Relaxed structures: Hf4TiC2N3

In Hf4TiC2N3, one C atom in 6 was replaced by P, S or Cl. All runs used one cell of 30 atoms, in which the atoms and the lattice relaxed.

P substituting for C in Hf4TiC2N3 (Immm), 1 in 6, relaxed in r2SCAN:
30
Lattice="3.2313 4.5774 0 -6.4667 4.5803 0 -1.6156 -2.2887 8.0735" pbc="T T T"
Ti 0.018 4.573 0.017
Ti 3.212 4.583 0.017
Hf -1.706 2.316 1.482
N -4.843 4.567 1.527
N -1.625 4.592 1.527
N 1.615 4.578 1.522
Hf -4.762 6.843 1.482
Hf -1.618 6.868 1.587
C -3.24 2.323 3.201
P -0.001 2.289 3.227
Hf -6.475 4.45 3.227
Hf -3.234 4.579 3.227
Hf 0.007 4.709 3.227
C -3.228 6.836 3.201
C -1.616 0 4.879
Hf -4.85 2.291 4.854
C -4.848 4.57 4.87
C -1.62 4.588 4.87
Hf -1.715 2.302 4.977
Hf -4.754 6.857 4.977
Hf -3.238 -0.009 6.465
Hf 0.005 0.009 6.465
Hf -3.234 4.579 6.493
N -6.441 2.297 6.555
N -3.259 2.284 6.555
N -0.001 2.289 6.555
Ti -4.85 2.291 8.038
N -4.828 4.587 8.048
N -1.64 4.572 8.048
N -1.616 0 8.057

P substituting for C in Hf4TiC2N3 (Immm), 1 in 6, relaxed in PBEsol:
30
Lattice="3.2098 4.5494 0 -6.4235 4.5522 0 -1.6049 -2.2747 8.0227" pbc="T T T"
Ti -0.012 0.008 0.015
Ti 0.011 4.543 0.015
Hf -1.693 2.298 1.472
N -4.812 4.54 1.515
N 1.604 4.55 1.509
N -1.613 4.562 1.515
Hf -4.732 6.804 1.472
Hf -1.608 6.826 1.572
C -3.217 2.31 3.186
P -0.001 2.275 3.212
Hf -6.431 4.422 3.2
Hf -3.212 4.551 3.198
Hf 0.006 4.681 3.2
C -3.208 6.793 3.186
C -1.606 0 4.842
Hf -4.817 2.277 4.832
C -4.817 4.544 4.833
C -1.608 4.559 4.833
Hf -1.703 2.287 4.951
Hf -4.721 6.816 4.951
Hf -3.217 -0.01 6.428
Hf 0.006 0.011 6.428
N -6.395 2.283 6.52
N -3.239 2.27 6.52
N -0.001 2.275 6.516
Hf -3.212 4.551 6.452
N -1.606 0 8.007
Ti -4.817 2.277 7.99
N -1.631 4.546 7.996
N -4.794 4.557 7.996

S substituting for C in Hf4TiC2N3 (Immm), 1 in 6, relaxed in r2SCAN:
30
Lattice="3.2321 4.5741 0 -6.4627 4.573 0 -1.6161 -2.287 8.061" pbc="T T T"
Ti -0.029 0.012 0.025
N 0 2.287 0.002
Ti 0.03 4.562 0.025
Hf -1.732 2.313 1.459
N -4.848 4.572 1.531
N -1.614 4.575 1.531
N 1.616 4.574 1.547
Hf -4.73 6.834 1.459
Hf -1.615 6.86 1.586
C -3.222 2.318 3.196
S 0 2.287 3.218
Hf -6.474 4.42 3.22
Hf -3.231 4.573 3.224
Hf 0.012 4.726 3.22
C -3.241 6.829 3.196
Hf -4.847 2.286 4.846
C -1.616 0 4.858
C -4.851 4.573 4.855
C -1.611 4.574 4.855
Hf -1.735 2.298 4.991
Hf -4.727 6.849 4.991
Hf -3.241 -0.017 6.45
Hf 0.009 0.016 6.45
N -6.439 2.292 6.541
N -3.256 2.281 6.541
N 0 2.287 6.523
Hf -3.231 4.573 6.495
Ti -4.847 2.286 8.004
N -4.825 4.579 8.035
N -1.637 4.568 8.035

S substituting for C in Hf4TiC2N3 (Immm), 1 in 6, relaxed in PBEsol:
30
Lattice="3.2098 4.5458 0 -6.4189 4.5453 0 -1.6049 -2.2729 8.0096" pbc="T T T"
Ti -0.021 0.013 0.021
N 0 2.273 0
Ti 0.022 4.533 0.021
Hf -1.713 2.296 1.454
N -4.815 4.543 1.518
N -1.604 4.547 1.518
N 1.605 4.546 1.528
Hf -4.705 6.795 1.454
Hf -1.604 6.818 1.572
C -3.201 2.305 3.181
S 0 2.273 3.203
Hf -6.429 4.399 3.194
Hf -3.209 4.545 3.196
Hf 0.01 4.692 3.194
C -3.218 6.786 3.181
C -1.605 0 4.823
Hf -4.814 2.273 4.822
C -4.818 4.545 4.819
C -1.601 4.546 4.819
Hf -1.719 2.283 4.959
Hf -4.7 6.808 4.959
Hf -3.219 -0.017 6.415
Hf 0.009 0.017 6.415
N -6.393 2.278 6.507
N -3.236 2.267 6.507
N 0 2.273 6.487
Hf -3.209 4.545 6.452
Ti -4.814 2.273 7.96
N -4.791 4.549 7.983
N -1.628 4.542 7.983

Cl substituting for C in Hf4TiC2N3 (Immm), 1 in 6, relaxed in r2SCAN:
30
Lattice="3.2369 4.5782 0 -6.4646 4.5717 0 -1.6185 -2.2891 8.0696" pbc="T T T"
Ti -0.047 0.023 0.044
N 0.002 2.288 0.022
Ti 0.05 4.553 0.044
Hf -1.769 2.318 1.417
Hf -4.692 6.83 1.417
N -4.862 4.583 1.54
N -1.6 4.564 1.54
N 1.62 4.577 1.579
Hf -1.612 6.863 1.591
C -3.2 2.325 3.199
Cl 0.002 2.288 3.221
Hf -6.487 4.368 3.219
Hf -3.231 4.574 3.233
Hf 0.025 4.779 3.219
C -3.261 6.823 3.199
C -1.617 -0.001 4.849
Hf -4.849 2.285 4.847
C -4.862 4.584 4.851
C -1.599 4.564 4.851
Hf -1.778 2.298 5.046
Hf -4.684 6.849 5.046
Hf -3.249 -0.031 6.442
Hf 0.015 0.029 6.442
N 0.002 2.288 6.508
Hf -3.231 4.574 6.513
N -6.432 2.292 6.553
N -3.266 2.277 6.553
Ti -4.849 2.285 7.987
N -4.818 4.577 8.036
N -1.644 4.571 8.036

Cl substituting for C in Hf4TiC2N3 (Immm), 1 in 6, relaxed in PBEsol:
30
Lattice="3.2145 4.5501 0 -6.4193 4.5432 0 -1.6072 -2.275 8.015" pbc="T T T"
Ti -0.035 0.023 0.037
N 0.002 2.274 0.016
Ti 0.039 4.525 0.037
Hf -1.746 2.3 1.417
Hf -4.67 6.791 1.417
N -1.591 4.539 1.524
N -4.825 4.552 1.524
N 1.609 4.549 1.553
Hf -1.601 6.821 1.575
C -3.181 2.31 3.183
Cl 0.002 2.274 3.209
Hf -6.44 4.352 3.191
Hf -3.208 4.545 3.201
Hf 0.024 4.739 3.191
C -3.235 6.781 3.183
C -1.606 -0.001 4.813
Hf -4.815 2.27 4.823
C -1.59 4.537 4.813
C -4.826 4.554 4.813
Hf -1.756 2.282 5.007
Hf -4.66 6.809 5.007
Hf -3.224 -0.03 6.407
Hf 0.013 0.027 6.407
N -6.387 2.278 6.514
N -3.243 2.263 6.514
N 0.002 2.274 6.473
Hf -3.208 4.545 6.467
Ti -4.815 2.27 7.942
N -4.785 4.547 7.983
N -1.631 4.544 7.983
